Relaxed structures: Ag3Cu7

The amount of Mn in Ag3Cu7 was varied, by putting it in place of one Cu atom (site 1 of 4) in cells of 30 and 10 atoms. In each cell the atoms and the lattice relaxed.

Mn substituting for Cu (site 1 of 4) in Ag3Cu7 (R-3m), 4.76% Mn, spin-polarized, relaxed in r2SCAN:
{"group": "C2/m", "cell": {"a": 4.667, "b": 8.092, "c": 21.505, "beta": 94.25}, "sites": [["Ag", "2d", 0, 0.5, 0.5], ["Ag", "4h", 0, 0.1665, 0.5], ["Ag", "4i", 0.2059, 0, 0.6182], ["Ag", "8j", 0.2054, 0.3332, 0.6179], ["Cu", "4g", 0, 0.3331, 0], ["Cu", "4i", 0.0933, 0, 0.2779], ["Cu", "4i", 0.1077, 0.5, 0.8138], ["Cu", "4i", 0.1899, 0.5, 0.0941], ["Cu", "8j", 0.0925, 0.3331, 0.2771], ["Cu", "8j", 0.1029, 0.1648, 0.8138], ["Cu", "8j", 0.202, 0.1706, 0.0942], ["Mn", "2a", 0, 0, 0]]}

Mn substituting for Cu (site 1 of 4) in Ag3Cu7 (R-3m), 4.76% Mn, spin-polarized, relaxed in PBEsol:
{"group": "C2/m", "cell": {"a": 4.631, "b": 8.027, "c": 21.332, "beta": 94.21}, "sites": [["Ag", "2d", 0, 0.5, 0.5], ["Ag", "4h", 0, 0.1665, 0.5], ["Ag", "4i", 0.2057, 0, 0.617], ["Ag", "8j", 0.2053, 0.3332, 0.6167], ["Cu", "4g", 0, 0.3332, 0], ["Cu", "4i", 0.0935, 0, 0.2792], ["Cu", "4i", 0.1067, 0.5, 0.8132], ["Cu", "4i", 0.1937, 0.5, 0.0939], ["Cu", "8j", 0.0927, 0.3331, 0.2785], ["Cu", "8j", 0.1035, 0.1653, 0.8133], ["Cu", "8j", 0.1998, 0.1686, 0.094], ["Mn", "2a", 0, 0, 0]]}

Mn substituting for Cu (site 1 of 4) in Ag3Cu7 (R-3m), 14.3% Mn, spin-polarized, relaxed in r2SCAN (doubtful):
10
Lattice="1.363 2.3608 0 -1.363 2.3608 0 0 -1.5739 21.3592" pbc="T T T"
Mn 0 0 0
Cu 0 3.148 2.058
Cu 0 1.574 4.018
Cu 0 0 5.955
Ag 0 3.148 8.176
Ag 0 1.574 10.68
Ag 0 0 13.183
Cu 0 3.148 15.404
Cu 0 1.574 17.342
Cu 0 0 19.301

Mn substituting for Cu (site 1 of 4) in Ag3Cu7 (R-3m), 14.3% Mn, spin-polarized, relaxed in PBEsol:
10
Lattice="1.34 2.321 0 -1.34 2.321 0 0 -1.5473 21.3222" pbc="T T T"
Mn 0 0 0
Cu 0 3.095 2.029
Cu 0 1.547 4.006
Cu 0 0 5.965
Ag 0 3.095 8.184
Ag 0 1.547 10.661
Ag 0 0 13.138
Cu 0 3.095 15.358
Cu 0 1.547 17.316
Cu 0 0 19.294
